CdIn2SnO4 (P-3m1)

This crystal was built from MgCu2SnO4 (P-3m1; itself made from CuGaO2 by substitution) by replacing Mg by Cd, then replacing Cu by In.

Structure relaxed by PBE in a DFT program. Relaxed separately: the machine-learned potential SevenNet-0.

Computing times, on virtual CPUs of a shared Intel Xeon (Granite Rapids) server
Method | k-points | One run
PBE | 12×12×3 | 87 s on 1 CPU
r2SCAN | 12×12×3 | 49 s on 1 CPU
HSE06 | 7×7×2 | 3 min on 2 CPUs
SevenNet-0 | n/a | 1 s on 1 CPU
One run is the wall time to compute the 8-atom cell from scratch, at fixed geometry with those k-points, plus any analysis of its bands, orbitals and charges, which differs between methods.

The cell's proportions changed by 42% as it relaxed. A machine-learned potential finds that this structure, once disturbed, distorts and gains at least 80 meV per atom. The density of states is a broadened average over interpolated bands, and can be 20% or more from the value at the Fermi level itself.

data_CdIn2SnO4
_symmetry_space_group_name_H-M 'P-3m1'
_symmetry_Int_Tables_number 164
_cell_length_a 3.307
_cell_length_b 3.307
_cell_length_c 15.662
_cell_angle_alpha 90
_cell_angle_beta 90
_cell_angle_gamma 120
loop_
_atom_site_label
_atom_site_fract_x
_atom_site_fract_y
_atom_site_fract_z
O1 0.3333 0.6667 0.4367
O2 0.3333 0.6667 0.0811
Cd1 0 0 0
In1 0.3333 0.6667 0.2112
Sn1 0 0 0.5

At 0 K, SevenNet-0 finds it unstable, with imaginary vibration at the zone centre (down to 42i cm⁻¹).

Property | PBE | SevenNet-0
Formation energy (eV/atom) | −0.932 | −0.998
Volume per atom (Å³) | 18.55 | 18.84
Density of states at E_F (states/eV per atom) | 0.18 | n/a

It has no band gap in PBE.